Relaxed structures: SiGeN2O

A uniaxial stress strained SiGeN2O along [100]. Positive strain is tensile. Indices refer to the conventional cell of the ordered crystal (Cc). The atoms and the rest of the lattice relaxed, so that the only stress is the imposed one.

SiGeN2O (Cc), -2% uniaxial strain along [100], relaxed in PBE (VASP):
{"group": "Cc", "cell": {"a": 9.027, "b": 5.714, "c": 5.04, "beta": 90.81}, "sites": [["Ge", "4a", 0.3206, 0.3437, 0.8838], ["N", "4a", 0.211, 0.1138, 0.7147], ["N", "4a", 0.2874, 0.3632, 0.2412], ["O", "4a", 0.0059, 0.2329, 0.3107], ["Si", "4a", 0.1751, 0.1485, 0.3777]]}

SiGeN2O (Cc), -1% uniaxial strain along [100], relaxed in PBE (VASP):
{"group": "Cc", "cell": {"a": 9.12, "b": 5.698, "c": 5.035, "beta": 90.74}, "sites": [["Ge", "4a", 0.3213, 0.3429, 0.8833], ["N", "4a", 0.2116, 0.1138, 0.7143], ["N", "4a", 0.2864, 0.3636, 0.2404], ["O", "4a", 0.006, 0.2308, 0.3125], ["Si", "4a", 0.1746, 0.149, 0.3775]]}

SiGeN2O (Cc), +1% uniaxial strain along [100], relaxed in PBE (VASP):
{"group": "Cc", "cell": {"a": 9.304, "b": 5.668, "c": 5.024, "beta": 90.65}, "sites": [["Ge", "4a", 0.3228, 0.3416, 0.8823], ["N", "4a", 0.2127, 0.1138, 0.7137], ["N", "4a", 0.2846, 0.3643, 0.239], ["O", "4a", 0.0063, 0.2259, 0.316], ["Si", "4a", 0.1736, 0.1499, 0.377]]}

SiGeN2O (Cc), +2% uniaxial strain along [100], relaxed in PBE (VASP):
{"group": "Cc", "cell": {"a": 9.396, "b": 5.651, "c": 5.019, "beta": 90.6}, "sites": [["Ge", "4a", 0.3235, 0.3409, 0.8819], ["N", "4a", 0.2131, 0.114, 0.7133], ["N", "4a", 0.2838, 0.3645, 0.2384], ["O", "4a", 0.0065, 0.2237, 0.3177], ["Si", "4a", 0.1731, 0.1503, 0.3767]]}

SiGeN2O (Cc), +2% uniaxial strain along [100], other dimensions held, relaxed in PBE (VASP):
{"group": "Cc", "cell": {"a": 9.396, "b": 5.684, "c": 5.03, "beta": 90.72}, "sites": [["Ge", "4a", 0.3228, 0.3423, 0.8819], ["N", "4a", 0.2148, 0.1134, 0.7127], ["N", "4a", 0.2822, 0.3649, 0.2376], ["O", "4a", 0.0064, 0.2185, 0.3192], ["Si", "4a", 0.1738, 0.149, 0.3766]]}
